Relaxed structures from a DFT study of Li on Al's site in AlAs (F-43m)

They can include metastable forms and reference structures, such as a clean host or a free molecule. Learned potentials proposed many of the starting structures, and made any amorphous part.

A periodic cell (AlAs), relaxed in r2SCAN:
{"group": "F-43m", "cell": {"a": 5.679}, "sites": [["Al", "4c", 0.25, 0.25, 0.25], ["As", "4a", 0, 0, 0]]}

A periodic cell (26 Al, 27 As and 1 Li atoms, charge -2), relaxed in r2SCAN:
54
Lattice="-8.5181 0 8.5181 0 8.5181 8.5181 -8.5181 8.5181 0" pbc="T T T"
As -7.107 7.108 4.24
As -9.947 9.948 4.247
As -4.261 4.279 4.258
Al -2.834 2.851 5.683
Al -5.688 5.702 5.683
Al -8.524 8.523 5.662
As -7.094 4.257 7.095
As -9.941 7.1 7.095
As -4.246 7.105 7.104
As -12.786 9.949 7.088
As -7.1 9.942 7.099
As -9.937 12.804 7.099
Al -8.517 5.668 8.518
Al -11.372 8.523 8.512
Al -5.665 8.522 8.523
Al -8.519 11.378 8.517
Li -8.507 16.966 8.53
Al -14.229 11.327 8.563
Al -11.339 14.22 8.575
As -9.94 4.258 9.942
As -12.793 7.108 9.93
As -7.095 7.099 9.943
As -15.651 9.924 9.901
As -9.936 9.942 9.937
As -4.252 9.947 9.947
As -12.784 12.767 9.928
As -7.102 12.805 9.934
As -9.946 15.63 9.939
Al -14.234 8.58 11.319
Al -16.99 11.327 11.323
Al -8.58 14.222 11.336
Al -11.341 16.989 11.339
Al -11.352 5.701 11.35
Al -8.513 8.522 11.374
Al -11.368 11.359 11.372
Al -5.687 11.369 11.35
Al -14.189 14.179 11.366
As -9.931 7.105 12.793
As -12.774 9.919 12.781
As -7.088 9.947 12.788
As -15.627 12.767 12.771
As -9.924 12.764 12.788
As -12.776 15.62 12.778
Al -11.315 8.576 14.24
Al -8.562 11.321 14.236
Al -14.183 11.36 14.186
Al -16.977 14.221 14.217
Al -11.363 14.177 14.19
Al -14.213 16.989 14.214
As -12.765 12.764 15.63
As -15.612 15.63 15.611
As -9.894 9.912 15.663
Al -11.32 11.321 16.994
Al -14.215 14.221 16.976

A periodic cell (26 Al, 27 As and 1 Li atoms), relaxed in r2SCAN:
54
Lattice="-8.5181 0 8.5181 0 8.5181 8.5181 -8.5181 8.5181 0" pbc="T T T"
Al -2.818 0.058 2.816
Al -5.682 2.854 2.838
Al -8.526 5.672 2.868
As -4.262 4.265 4.257
As -7.098 7.103 4.26
As -9.922 9.962 4.254
Al -5.701 0.056 5.7
Al -2.84 2.855 5.677
Al -11.347 5.707 5.689
Al -5.688 5.686 5.682
Al -8.51 8.535 5.671
As -7.107 4.254 7.104
As -9.931 7.127 7.105
As -4.265 7.101 7.093
As -12.782 9.961 7.113
As -7.093 9.959 7.093
As -9.941 12.785 7.094
Al -14.17 5.674 8.513
Al -8.517 5.689 8.518
Al -2.867 5.676 8.519
Al -11.365 8.534 8.526
Al -5.673 8.533 8.509
Al -8.519 11.374 8.517
Li -8.504 16.945 8.528
Al -14.25 11.339 8.568
As -9.929 4.257 9.932
As -12.775 7.103 9.94
As -7.104 7.125 9.933
As -15.657 9.868 9.899
As -9.943 9.958 9.942
As -4.258 9.96 9.921
As -12.808 12.764 9.948
As -7.098 12.785 9.938
As -10.017 15.516 10.015
Al -5.684 5.711 11.349
Al -14.219 8.568 11.336
Al -16.981 11.342 11.305
Al -11.353 5.686 11.35
Al -8.526 8.533 11.364
Al -11.372 11.371 11.376
As -15.603 12.767 12.747
As -9.941 7.1 12.772
As -12.773 9.92 12.782
As -7.115 9.96 12.781
As -9.945 12.763 12.812
As -12.774 15.637 12.778
Al -8.511 5.675 14.168
Al -11.328 8.564 14.224
Al -14.177 11.373 14.183
Al -8.572 11.331 14.256
As -15.541 15.518 15.538
As -12.74 12.764 15.611
As -9.888 9.854 15.669
Al -11.298 11.333 16.988

A periodic cell (26 Al, 27 As and 1 Li atoms, net moment 2 μB), relaxed in r2SCAN:
54
Lattice="-8.5181 0 8.5181 0 8.5181 8.5181 -8.5181 8.5181 0" pbc="T T T"
Al -2.855 0.037 2.848
Al -5.678 2.853 2.841
Al -8.505 5.669 2.872
As -4.262 4.278 4.256
As -7.095 7.118 4.263
As -9.939 9.954 4.262
Al -5.671 0.037 5.663
Al -2.845 2.856 5.671
Al -11.346 5.678 5.69
Al -5.683 5.692 5.678
Al -8.52 8.529 5.678
As -7.103 4.269 7.091
As -9.935 7.112 7.101
As -4.268 7.121 7.088
As -12.772 9.954 7.097
As -7.101 9.953 7.098
As -9.942 12.786 7.093
Al -5.71 2.828 8.511
Al -14.165 5.671 8.536
Al -8.52 5.679 8.517
Al -2.866 5.682 8.49
Al -11.357 8.529 8.517
Al -5.68 8.529 8.518
Al -8.519 11.371 8.517
Li -8.5 16.919 8.535
As -9.943 4.268 9.934
As -12.77 7.118 9.943
As -7.105 7.112 9.93
As -15.61 9.942 9.945
As -9.938 9.953 9.936
As -4.264 9.956 9.931
As -12.792 12.769 9.941
As -7.098 12.787 9.939
As -10.034 15.52 10.038
Al -8.519 2.828 11.327
Al -5.694 5.686 11.343
Al -11.355 5.691 11.355
Al -8.518 8.528 11.357
Al -14.202 8.555 11.352
Al -11.359 11.362 11.364
As -9.946 7.121 12.77
As -12.77 9.943 12.784
As -7.106 9.957 12.773
As -15.612 12.768 12.763
As -9.938 12.762 12.798
As -12.778 15.601 12.777
Al -8.541 5.681 14.169
Al -11.329 8.568 14.226
Al -8.543 11.328 14.239
Al -14.19 11.362 14.195
As -15.515 15.52 15.521
As -12.755 12.762 15.618
As -9.898 9.899 15.656
Al -11.314 11.327 17.016

A periodic cell (26 Al, 27 As and 1 Li atoms, charge -1, net moment 1 μB), relaxed in r2SCAN with forces of up to 0.10 eV/Å left:
54
Lattice="-8.5181 0 8.5181 0 8.5181 8.5181 -8.5181 8.5181 0" pbc="T T T"
Al -2.824 0.029 2.817
Al -5.686 2.857 2.833
As -7.103 7.117 4.248
As -9.933 9.964 4.25
As -4.266 4.28 4.254
Al -5.7 0.024 5.693
Al -2.844 2.857 5.674
Al -11.355 5.685 5.68
Al -5.693 5.699 5.679
Al -8.52 8.532 5.667
As -7.102 4.262 7.096
As -9.938 7.117 7.098
As -4.262 7.112 7.092
As -12.787 9.963 7.102
As -7.097 9.956 7.091
As -9.943 12.793 7.092
Al -8.519 5.68 8.515
Al -2.855 5.686 8.528
Al -11.368 8.533 8.516
Al -5.675 8.529 8.514
Al -8.522 11.374 8.513
Li -8.507 16.967 8.525
Al -14.243 11.34 8.563
As -9.938 4.266 9.935
As -12.786 7.115 9.933
As -7.101 7.113 9.935
As -15.658 9.904 9.898
As -9.943 9.955 9.938
As -4.26 9.963 9.926
As -12.795 12.772 9.935
As -7.104 12.796 9.933
As -9.989 15.561 9.979
Al -11.357 5.698 11.346
Al -14.228 8.581 11.324
Al -16.99 11.342 11.31
Al -5.681 5.686 11.354
Al -8.521 8.53 11.364
Al -11.373 11.367 11.371
Al -8.542 14.203 11.367
As -9.942 7.112 12.777
As -12.777 9.927 12.779
As -7.109 9.963 12.78
As -15.618 12.773 12.757
As -9.939 12.769 12.795
As -12.776 15.633 12.775
Al -8.501 5.686 14.182
Al -11.327 8.575 14.227
Al -8.57 11.334 14.244
Al -14.182 11.37 14.181
As -12.757 12.771 15.617
As -15.578 15.564 15.569
As -9.897 9.892 15.659
Al -11.311 11.335 16.988
Al -14.188 14.204 17.012

A periodic cell (63 Al, 64 As and 1 Li atoms, charge -2), relaxed in r2SCAN:
128
Lattice="-11.3574 0 11.3574 0 11.3574 11.3574 -11.3574 11.3574 0" pbc="T T T"
As -9.943 9.941 4.237
As -12.783 12.779 4.241
As -4.26 4.264 4.257
As -7.102 7.106 4.256
Al -5.68 5.686 5.678
Al -8.534 8.534 5.665
Al -11.362 11.358 5.651
Al -14.188 14.189 5.667
As -7.1 4.264 7.099
As -9.938 7.098 7.093
As -4.259 7.106 7.099
As -12.778 9.94 7.093
As -7.096 9.938 7.094
As -15.622 12.782 7.093
As -9.943 12.776 7.093
As -12.781 15.624 7.094
Al -8.531 5.672 8.529
Al -11.362 8.513 8.513
Al -5.668 8.534 8.531
Al -14.203 11.355 8.512
Al -8.514 11.361 8.513
Al -17.047 14.189 8.527
Al -11.356 14.203 8.512
Al -14.186 17.052 8.529
As -9.936 4.243 9.937
As -12.775 7.093 9.94
As -7.095 7.098 9.936
As -15.621 9.94 9.937
As -9.938 9.938 9.936
As -4.24 9.939 9.941
As -18.473 12.78 9.932
As -12.78 12.78 9.935
As -7.094 12.775 9.942
As -15.621 15.624 9.934
As -9.941 15.622 9.939
As -12.777 18.478 9.938
Al -11.357 5.652 11.358
Al -14.201 8.513 11.353
Al -8.514 8.513 11.361
Al -17.063 11.358 11.354
Al -11.358 11.358 11.357
Al -5.653 11.357 11.361
Al -19.905 14.166 11.406
Al -14.203 14.203 11.359
Al -8.513 14.202 11.355
Al -17.04 17.033 11.37
Al -11.358 17.062 11.357
Al -14.174 19.899 11.413
Li -11.352 22.673 11.364
As -12.779 4.243 12.779
As -15.621 7.098 12.778
As -9.94 7.093 12.776
As -18.477 9.941 12.772
As -12.778 9.938 12.778
As -7.094 9.94 12.778
As -21.311 12.77 12.761
As -15.622 12.776 12.773
As -9.937 12.78 12.779
As -4.243 12.779 12.782
As -18.454 15.617 12.77
As -12.776 15.622 12.775
As -7.096 15.624 12.779
As -15.626 18.445 12.774
As -9.94 18.478 12.775
As -12.782 21.299 12.778
Al -14.186 5.672 14.185
Al -17.049 8.534 14.182
Al -11.354 8.513 14.202
Al -19.91 11.411 14.162
Al -14.201 11.361 14.202
Al -8.513 11.355 14.203
Al -22.667 14.166 14.166
Al -17.047 14.195 14.199
Al -11.36 14.202 14.203
Al -5.67 14.189 14.187
Al -19.874 17.022 14.198
Al -14.202 17.04 14.202
Al -8.532 17.052 14.184
Al -17.031 19.868 14.201
Al -11.415 19.9 14.171
Al -14.176 22.662 14.175
As -12.778 7.098 15.621
As -15.62 9.938 15.619
As -9.938 9.939 15.622
As -18.453 12.768 15.619
As -12.773 12.775 15.622
As -7.095 12.781 15.621
As -21.302 15.617 15.618
As -15.615 15.608 15.617
As -9.936 15.624 15.62
As -12.774 18.445 15.625
As -18.457 18.45 15.616
As -15.625 21.296 15.624
Al -14.184 8.534 17.048
Al -17.036 11.371 17.037
Al -19.873 14.195 17.025
Al -14.198 14.194 17.05
Al -8.529 14.189 17.046
Al -22.702 17.033 17.033
Al -17.035 17.028 17.037
Al -11.371 17.032 17.04
Al -19.871 19.868 17.043
Al -14.201 19.867 17.03
Al -17.037 22.701 17.036
Al -11.354 11.357 17.064
As -21.299 18.446 18.447
As -18.448 21.296 18.448
As -12.774 9.939 18.476
As -15.618 12.767 18.456
As -9.933 12.779 18.474
As -18.456 15.608 18.457
As -12.769 15.615 18.456
As -15.614 18.45 18.458
Al -14.161 11.409 19.912
Al -17.024 14.194 19.875
Al -11.405 14.163 19.909
Al -19.87 17.04 19.871
Al -14.197 17.02 19.875
Al -22.659 19.9 19.9
Al -17.042 19.867 19.872
Al -19.897 22.662 19.897
As -12.758 12.764 21.316
As -15.617 15.615 21.304
As -18.446 18.445 21.299
As -21.293 21.299 21.292
Al -14.165 14.163 22.668
Al -17.032 17.032 22.702
Al -19.9 19.9 22.658

A periodic cell (64 Al and 64 As atoms), relaxed in r2SCAN:
128
Lattice="-11.3574 0 11.3574 0 11.3574 11.3574 -11.3574 11.3574 0" pbc="T T T"
Al 0 0 0
Al -2.839 2.839 0
Al -5.679 5.679 0
Al -8.518 8.518 0
Al -2.839 0 2.839
Al -5.679 2.839 2.839
Al 0 2.839 2.839
Al -8.518 5.679 2.839
Al -2.839 5.679 2.839
Al -11.357 8.518 2.839
Al -5.679 8.518 2.839
Al -8.518 11.357 2.839
As -4.259 4.259 4.259
As -7.098 7.098 4.259
As -9.938 9.938 4.259
As -12.777 12.777 4.259
Al -5.679 0 5.679
Al -8.518 2.839 5.679
Al -2.839 2.839 5.679
Al -11.357 5.679 5.679
Al -5.679 5.679 5.679
Al 0 5.679 5.679
Al -14.197 8.518 5.679
Al -8.518 8.518 5.679
Al -2.839 8.518 5.679
Al -11.357 11.357 5.679
Al -5.679 11.357 5.679
Al -8.518 14.197 5.679
As -7.098 4.259 7.098
As -9.938 7.098 7.098
As -4.259 7.098 7.098
As -12.777 9.938 7.098
As -7.098 9.938 7.098
As -15.616 12.777 7.098
As -9.938 12.777 7.098
As -12.777 15.616 7.098
Al -8.518 0 8.518
Al -11.357 2.839 8.518
Al -5.679 2.839 8.518
Al -14.197 5.679 8.518
Al -8.518 5.679 8.518
Al -2.839 5.679 8.518
Al -17.036 8.518 8.518
Al -11.357 8.518 8.518
Al -5.679 8.518 8.518
Al 0 8.518 8.518
Al -14.197 11.357 8.518
Al -8.518 11.357 8.518
Al -2.839 11.357 8.518
Al -11.357 14.197 8.518
Al -5.679 14.197 8.518
Al -8.518 17.036 8.518
As -9.938 4.259 9.938
As -12.777 7.098 9.938
As -7.098 7.098 9.938
As -15.616 9.938 9.938
As -9.938 9.938 9.938
As -4.259 9.938 9.938
As -18.456 12.777 9.938
As -12.777 12.777 9.938
As -7.098 12.777 9.938
As -15.616 15.616 9.938
As -9.938 15.616 9.938
As -12.777 18.456 9.938
Al -8.518 2.839 11.357
Al -11.357 5.679 11.357
Al -5.679 5.679 11.357
Al -14.197 8.518 11.357
Al -8.518 8.518 11.357
Al -2.839 8.518 11.357
Al -17.036 11.357 11.357
Al -11.357 11.357 11.357
Al -5.679 11.357 11.357
Al -14.197 14.197 11.357
Al -8.518 14.197 11.357
Al -11.357 17.036 11.357
As -12.777 4.259 12.777
As -15.616 7.098 12.777
As -9.938 7.098 12.777
As -18.456 9.938 12.777
As -12.777 9.938 12.777
As -7.098 9.938 12.777
As -21.295 12.777 12.777
As -15.616 12.777 12.777
As -9.938 12.777 12.777
As -4.259 12.777 12.777
As -18.456 15.616 12.777
As -12.777 15.616 12.777
As -7.098 15.616 12.777
As -15.616 18.456 12.777
As -9.938 18.456 12.777
As -12.777 21.295 12.777
Al -8.518 5.679 14.197
Al -11.357 8.518 14.197
Al -5.679 8.518 14.197
Al -14.197 11.357 14.197
Al -8.518 11.357 14.197
Al -17.036 14.197 14.197
Al -11.357 14.197 14.197
Al -14.197 17.036 14.197
As -12.777 7.098 15.616
As -15.616 9.938 15.616
As -9.938 9.938 15.616
As -18.456 12.777 15.616
As -12.777 12.777 15.616
As -7.098 12.777 15.616
As -21.295 15.616 15.616
As -15.616 15.616 15.616
As -9.938 15.616 15.616
As -18.456 18.456 15.616
As -12.777 18.456 15.616
As -15.616 21.295 15.616
Al -8.518 8.518 17.036
Al -11.357 11.357 17.036
Al -14.197 14.197 17.036
Al -17.036 17.036 17.036
As -12.777 9.938 18.456
As -15.616 12.777 18.456
As -9.938 12.777 18.456
As -18.456 15.616 18.456
As -12.777 15.616 18.456
As -21.295 18.456 18.456
As -15.616 18.456 18.456
As -18.456 21.295 18.456
As -12.777 12.777 21.295
As -15.616 15.616 21.295
As -18.456 18.456 21.295
As -21.295 21.295 21.295

A periodic cell (63 Al, 64 As and 1 Li atoms, charge -1, net moment 1 μB), relaxed in r2SCAN:
128
Lattice="-11.3574 0 11.3574 0 11.3574 11.3574 -11.3574 11.3574 0" pbc="T T T"
Al -2.81 0.006 2.809
As -9.932 9.941 4.249
As -12.765 12.788 4.245
As -4.258 4.262 4.256
As -7.1 7.101 4.258
Al -5.679 0.01 5.678
Al -2.832 2.835 5.667
Al -5.681 5.68 5.678
Al -14.192 8.519 5.678
Al -8.526 8.525 5.674
Al -11.356 11.356 5.661
As -7.102 4.261 7.1
As -9.938 7.096 7.098
As -4.261 7.101 7.097
As -12.775 9.943 7.097
As -7.097 9.936 7.095
As -15.618 12.783 7.097
As -9.938 12.779 7.092
As -12.779 15.618 7.091
Al -8.55 0.001 8.549
Al -5.692 2.834 8.526
Al -8.532 5.669 8.53
Al -2.841 5.676 8.516
Al -17.037 8.519 8.522
Al -11.359 8.516 8.516
Al -5.676 8.524 8.524
Al -14.199 11.358 8.516
Al -8.514 11.361 8.512
Al -11.356 14.2 8.512
As -9.941 4.243 9.941
As -12.775 7.099 9.94
As -7.1 7.096 9.937
As -15.618 9.943 9.94
As -9.937 9.941 9.936
As -4.251 9.94 9.93
As -18.471 12.786 9.95
As -12.778 12.781 9.937
As -7.094 12.778 9.937
As -15.624 15.617 9.935
As -9.937 15.619 9.935
As -12.783 18.45 9.93
Al -11.357 5.661 11.358
Al -5.689 5.67 11.361
Al -14.198 8.516 11.356
Al -8.518 8.516 11.358
Al -17.054 11.356 11.359
Al -11.358 11.358 11.357
Al -5.662 11.355 11.355
Al -19.911 14.177 11.412
Al -14.203 14.199 11.359
Al -8.513 14.199 11.354
Al -11.358 17.044 11.357
Al -14.2 19.872 11.364
Li -11.349 22.697 11.362
As -12.774 4.244 12.774
As -15.617 7.096 12.777
As -9.939 7.098 12.776
As -18.467 9.941 12.783
As -12.779 9.941 12.778
As -7.098 9.943 12.774
As -21.309 12.756 12.767
As -15.622 12.778 12.777
As -9.938 12.781 12.777
As -4.246 12.787 12.764
As -18.456 15.62 12.777
As -12.779 15.619 12.778
As -7.093 15.617 12.777
As -15.632 18.441 12.777
As -9.933 18.45 12.781
As -12.812 21.22 12.811
Al -14.185 5.67 14.184
Al -17.042 8.525 14.189
Al -11.356 8.516 14.198
Al -5.677 8.52 14.192
Al -19.898 11.409 14.174
Al -14.202 11.36 14.202
Al -8.517 11.357 14.198
Al -22.659 14.18 14.164
Al -17.047 14.197 14.202
Al -11.361 14.199 14.202
Al -5.669 14.192 14.188
Al -19.874 17.033 14.198
Al -14.201 17.037 14.202
Al -8.519 17.034 14.196
Al -11.367 19.87 14.2
As -12.778 7.096 15.616
As -15.62 9.936 15.618
As -9.94 9.942 15.618
As -18.448 12.77 15.624
As -12.778 12.778 15.622
As -7.099 12.782 15.616
As -21.294 15.622 15.618
As -15.618 15.614 15.619
As -9.938 15.617 15.622
As -12.777 18.44 15.633
As -18.455 18.461 15.616
As -15.613 21.299 15.613
Al -14.19 8.525 17.04
Al -8.522 8.519 17.037
Al -17.035 11.364 17.037
Al -19.87 14.198 17.025
Al -14.201 14.196 17.049
Al -8.528 14.191 17.047
Al -22.71 17.028 17.026
Al -17.035 17.038 17.037
Al -11.363 17.027 17.047
Al -11.36 11.355 17.053
As -15.623 12.768 18.45
As -21.295 18.44 18.439
As -12.784 9.939 18.465
As -9.951 12.785 18.47
As -18.453 15.614 18.454
As -12.777 15.619 18.457
As -15.615 18.46 18.457
As -18.459 21.299 18.459
Al -14.172 11.407 19.899
Al -17.024 14.197 19.871
Al -11.413 14.174 19.912
Al -19.87 17.038 19.871
Al -14.197 17.031 19.875
Al -22.703 19.871 19.871
As -12.762 12.749 21.311
As -15.615 15.619 21.296
As -18.439 18.441 21.296
As -21.267 21.222 21.264
Al -14.16 14.175 22.66
Al -17.026 17.027 22.71
Al -19.874 19.872 22.703

A periodic cell (AlAs), relaxed in HSE06:
{"group": "F-43m", "cell": {"a": 5.679}, "sites": [["Al", "4c", 0.25, 0.25, 0.25], ["As", "4a", 0, 0, 0]]}

A periodic cell (26 Al, 27 As and 1 Li atoms, charge -1, net moment 1 μB), relaxed in HSE06:
54
Lattice="-8.5181 0 8.5181 0 8.5181 8.5181 -8.5181 8.5181 0" pbc="T T T"
Al -2.827 0.039 2.819
Al -5.682 2.851 2.838
Al -8.532 5.68 2.853
As -7.092 7.117 4.244
As -9.928 9.97 4.247
As -4.263 4.283 4.252
Al -5.7 0.035 5.693
Al -2.846 2.852 5.672
Al -11.353 5.681 5.683
Al -5.693 5.693 5.683
Al -8.518 8.528 5.662
As -7.104 4.256 7.096
As -9.934 7.117 7.099
As -4.253 7.117 7.082
As -12.788 9.967 7.109
As -7.099 9.954 7.092
As -9.944 12.793 7.089
Al -14.183 5.684 8.503
Al -8.522 5.671 8.518
Al -2.862 5.68 8.52
Al -11.372 8.525 8.518
Al -5.67 8.527 8.511
Al -8.523 11.372 8.515
Li -8.507 16.977 8.525
Al -14.244 11.341 8.568
As -9.942 4.254 9.935
As -12.792 7.119 9.946
As -7.104 7.117 9.93
As -15.661 9.91 9.895
As -9.944 9.952 9.938
As -4.255 9.969 9.92
As -12.792 12.774 9.936
As -7.099 12.794 9.935
As -9.995 15.55 9.984
Al -11.35 5.696 11.343
Al -5.685 5.685 11.349
Al -14.233 8.592 11.322
Al -16.981 11.344 11.311
Al -8.525 8.525 11.366
Al -11.371 11.366 11.372
As -9.953 7.118 12.786
As -12.777 9.927 12.775
As -7.116 9.966 12.781
As -15.615 12.776 12.762
As -9.936 12.774 12.791
As -12.778 15.628 12.775
Al -8.509 5.682 14.174
Al -11.324 8.592 14.23
Al -8.577 11.334 14.244
Al -14.181 11.365 14.181
As -12.765 12.775 15.617
As -15.575 15.553 15.565
As -9.892 9.896 15.663
Al -11.311 11.336 16.976

A periodic cell (26 Al, 27 As and 1 Li atoms, charge -2), relaxed in HSE06:
54
Lattice="-8.5181 0 8.5181 0 8.5181 8.5181 -8.5181 8.5181 0" pbc="T T T"
As -7.107 7.108 4.24
As -9.947 9.948 4.247
As -4.261 4.279 4.258
Al -2.834 2.851 5.683
Al -5.688 5.702 5.683
Al -8.524 8.523 5.662
As -7.094 4.257 7.095
As -9.941 7.1 7.095
As -4.246 7.105 7.104
As -12.786 9.949 7.088
As -7.1 9.942 7.099
As -9.937 12.804 7.099
Al -8.517 5.668 8.518
Al -11.372 8.523 8.512
Al -5.665 8.522 8.523
Al -8.519 11.378 8.517
Li -8.507 16.966 8.53
Al -14.229 11.327 8.563
Al -11.339 14.22 8.575
As -9.94 4.258 9.942
As -12.793 7.108 9.93
As -7.095 7.099 9.943
As -15.651 9.924 9.901
As -9.936 9.942 9.937
As -4.252 9.947 9.947
As -12.784 12.767 9.928
As -7.102 12.805 9.934
As -9.946 15.63 9.939
Al -14.234 8.58 11.319
Al -16.99 11.327 11.323
Al -8.58 14.222 11.336
Al -11.341 16.989 11.339
Al -11.352 5.701 11.35
Al -8.513 8.522 11.374
Al -11.368 11.359 11.372
Al -5.687 11.369 11.35
Al -14.189 14.179 11.366
As -9.931 7.105 12.793
As -12.774 9.919 12.781
As -7.088 9.947 12.788
As -15.627 12.767 12.771
As -9.924 12.764 12.788
As -12.776 15.62 12.778
Al -11.315 8.576 14.24
Al -8.562 11.321 14.236
Al -14.183 11.36 14.186
Al -16.977 14.221 14.217
Al -11.363 14.177 14.19
Al -14.213 16.989 14.214
As -12.765 12.764 15.63
As -15.612 15.63 15.611
As -9.894 9.912 15.663
Al -11.32 11.321 16.994
Al -14.215 14.221 16.976

A periodic cell (26 Al, 27 As and 1 Li atoms, charge -1, net moment 1 μB), relaxed in HSE06:
54
Lattice="-8.5181 0 8.5181 0 8.5181 8.5181 -8.5181 8.5181 0" pbc="T T T"
Al -5.653 5.657 0.023
Al -5.674 2.843 2.831
As -7.1 7.107 4.242
As -9.937 9.943 4.241
As -4.262 4.272 4.257
Al -5.68 0.057 5.678
Al -2.835 2.843 5.669
Al -11.361 5.675 5.689
Al -5.689 5.697 5.683
Al -0.024 5.66 5.653
Al -8.519 8.518 5.664
As -7.097 4.259 7.095
As -9.94 7.109 7.103
As -4.248 7.106 7.095
As -7.102 9.942 7.098
As -12.781 9.97 7.111
As -9.954 12.788 7.105
Al -8.517 5.67 8.516
Al -11.367 8.526 8.52
Al -5.668 8.517 8.516
Al -8.521 11.366 8.517
Al -14.232 11.351 8.57
Al -11.367 14.208 8.557
Li -8.528 17.005 8.55
As -9.936 4.249 9.934
As -12.783 7.115 9.949
As -7.105 7.109 9.939
As -15.628 9.917 9.898
As -4.247 9.942 9.934
As -9.948 9.955 9.946
As -12.794 12.781 9.941
As -7.109 12.789 9.95
As -9.949 15.58 9.942
Al -11.351 5.681 11.348
Al -14.229 8.58 11.334
Al -16.995 11.318 11.309
Al -11.332 17.016 11.328
Al -5.689 5.677 11.362
Al -8.522 8.525 11.365
Al -11.378 11.372 11.381
Al -8.563 14.21 11.362
As -9.953 7.113 12.781
As -12.779 9.926 12.784
As -7.113 9.97 12.778
As -15.627 12.762 12.765
As -9.938 12.779 12.796
As -12.786 15.624 12.787
Al -11.332 8.578 14.233
Al -8.572 11.345 14.237
Al -14.19 11.357 14.192
As -15.511 15.504 15.51
As -9.892 9.905 15.637
As -12.762 12.759 15.63
Al -11.306 11.311 16.995

A periodic cell (26 Al, 27 As and 1 Li atoms, net moment 2 μB), relaxed in HSE06:
54
Lattice="-8.5181 0 8.5181 0 8.5181 8.5181 -8.5181 8.5181 0" pbc="T T T"
Al -5.64 5.664 0.027
Al -5.677 2.85 2.84
Al -2.86 0.05 2.85
Al -8.497 5.662 2.88
As -4.262 4.279 4.256
As -7.089 7.12 4.26
As -9.933 9.957 4.263
Al -0.034 5.676 5.643
Al -5.668 0.051 5.658
Al -2.845 2.854 5.672
Al -11.348 5.676 5.689
Al -5.685 5.689 5.681
Al -8.518 8.524 5.679
As -7.107 4.264 7.088
As -9.935 7.108 7.101
As -4.262 7.127 7.078
As -12.772 9.957 7.103
As -7.099 9.951 7.097
As -9.941 12.786 7.095
Al -5.71 2.832 8.513
Al -8.519 5.675 8.517
Al -2.873 5.678 8.48
Al -11.357 8.524 8.518
Al -5.678 8.524 8.516
Al -8.518 11.365 8.518
Li -8.501 16.921 8.533
As -9.946 4.264 9.931
As -12.775 7.12 9.949
As -7.106 7.112 9.931
As -15.607 9.945 9.948
As -9.939 9.951 9.937
As -4.264 9.962 9.924
As -12.787 12.772 9.941
As -7.098 12.787 9.939
As -10.045 15.508 10.051
Al -8.518 2.832 11.328
Al -5.692 5.684 11.344
Al -11.353 5.688 11.353
Al -8.52 8.525 11.359
Al -14.199 8.56 11.355
Al -11.358 11.361 11.367
As -9.956 7.126 12.775
As -12.77 9.945 12.784
As -7.112 9.964 12.773
As -15.612 12.772 12.766
As -9.938 12.767 12.795
As -12.778 15.607 12.777
Al -11.326 8.582 14.227
Al -8.555 11.326 14.239
Al -14.189 11.361 14.195
As -15.501 15.506 15.507
As -12.76 12.766 15.618
As -9.892 9.898 15.661
Al -11.314 11.326 17.004

A periodic cell (AlAs), relaxed in DD-RSH-CAM:
{"group": "F-43m", "cell": {"a": 5.679}, "sites": [["Al", "4c", 0.25, 0.25, 0.25], ["As", "4a", 0, 0, 0]]}

A periodic cell (26 Al, 27 As and 1 Li atoms, charge -1, net moment 1 μB), relaxed in DD-RSH-CAM:
54
Lattice="-8.5181 0 8.5181 0 8.5181 8.5181 -8.5181 8.5181 0" pbc="T T T"
Al -2.827 0.04 2.819
Al -5.683 2.851 2.837
Al -8.532 5.681 2.853
As -7.092 7.118 4.244
As -9.928 9.97 4.247
As -4.263 4.284 4.252
Al -5.7 0.035 5.693
Al -2.846 2.852 5.672
Al -11.354 5.682 5.682
Al -5.693 5.693 5.683
Al -8.518 8.528 5.663
As -7.104 4.256 7.095
As -9.934 7.117 7.099
As -4.253 7.118 7.082
As -12.788 9.967 7.109
As -7.099 9.954 7.092
As -9.944 12.793 7.089
Al -14.183 5.684 8.503
Al -8.522 5.671 8.518
Al -2.862 5.68 8.52
Al -11.372 8.525 8.518
Al -5.67 8.527 8.511
Al -8.523 11.372 8.515
Li -8.507 16.973 8.526
Al -14.245 11.341 8.568
As -9.942 4.254 9.935
As -12.793 7.119 9.946
As -7.104 7.117 9.93
As -15.664 9.907 9.892
As -9.944 9.952 9.938
As -4.255 9.97 9.92
As -12.792 12.774 9.935
As -7.099 12.795 9.935
As -9.995 15.551 9.983
Al -11.35 5.696 11.343
Al -5.684 5.685 11.35
Al -14.234 8.592 11.322
Al -16.982 11.343 11.311
Al -8.525 8.525 11.366
Al -11.371 11.366 11.372
As -9.953 7.118 12.786
As -12.777 9.925 12.775
As -7.116 9.966 12.781
As -15.616 12.776 12.762
As -9.935 12.774 12.791
As -12.778 15.63 12.775
Al -8.509 5.682 14.174
Al -11.324 8.591 14.231
Al -8.577 11.333 14.244
Al -14.181 11.365 14.181
As -12.764 12.775 15.618
As -15.576 15.554 15.565
As -9.889 9.894 15.666
Al -11.311 11.335 16.976
